Relaxed structures: VPO4F

In VPO4F, one V atom in 4 was replaced by Ti or Fe. All runs used one cell of 28 atoms, in which the atoms and the lattice relaxed.

VPO4F (C2/c), spin-polarized, relaxed in PBEsol:
{"group": "C2/c", "cell": {"a": 7.16, "b": 7.221, "c": 7.175, "beta": 118.29}, "sites": [["F", "4e", 0, 0.3314, 0.25], ["O", "8f", 0.1026, 0.2485, 0.6515], ["O", "8f", 0.1741, 0.0034, 0.9253], ["P", "4e", 0, 0.119, 0.75], ["V", "4d", 0.25, 0.25, 0.5]]}

Ti substituting for V in VPO4F (C2/c), 1 in 4, spin-polarized, relaxed in PBEsol:
{"group": "P-1", "cell": {"a": 7.196, "b": 7.237, "c": 7.306, "alpha": 60.34, "beta": 88.41, "gamma": 89.58}, "sites": [["F", "2i", 0.1217, 0.7944, 0.7521], ["F", "2i", 0.3709, 0.7053, 0.2531], ["O", "2i", 0.0252, 0.6726, 0.1525], ["O", "2i", 0.0408, 0.21, 0.5817], ["O", "2i", 0.2093, 0.0382, 0.9294], ["O", "2i", 0.2318, 0.0765, 0.3481], ["O", "2i", 0.2792, 0.4173, 0.6541], ["O", "2i", 0.2901, 0.4581, 0.0763], ["O", "2i", 0.4665, 0.2867, 0.4222], ["O", "2i", 0.4679, 0.8207, 0.8509], ["P", "2i", 0.1264, 0.2423, 0.7543], ["P", "2i", 0.3781, 0.255, 0.2509], ["Ti", "1b", 0, 0, 0.5], ["V", "1h", 0.5, 0.5, 0.5], ["V", "2i", 0.2503, 0.7457, 0.0046]]}

Fe substituting for V in VPO4F (C2/c), 1 in 4, spin-polarized, relaxed in PBEsol:
28
Lattice="7.2091 0.0326 -0.0494 -0.0339 -7.1802 0.0112 -0.2069 3.599 -6.3507" pbc="T T T"
V 5.188 -1.719 -6.376
V 1.542 1.779 -6.335
O 5.474 -3.512 -5.88
O 1.838 0.014 -5.819
O 3.612 -1.717 -5.455
O -0.039 1.804 -5.379
F 6.086 -1.129 -4.877
P 6.085 -4.403 -4.778
P 2.513 -0.869 -4.739
F 2.455 2.35 -4.721
O 1.512 -1.848 -4.158
O 4.996 1.855 -4.235
O 6.714 -3.6 -3.655
O 3.194 -0.001 -3.663
V 3.452 -5.359 -3.175
Fe 7.073 -1.753 -3.204
O 3.743 -3.536 -2.698
O 0.223 0.062 -2.705
O 5.425 -1.69 -2.203
O 1.941 -5.394 -2.126
F 4.483 -5.886 -1.64
P 4.424 -2.67 -1.621
P 0.853 0.865 -1.582
F 0.85 -2.409 -1.484
O 6.977 -5.342 -0.981
O 3.325 -1.821 -0.906
O 5.1 -3.551 -0.54
O 1.463 -0.027 -0.481
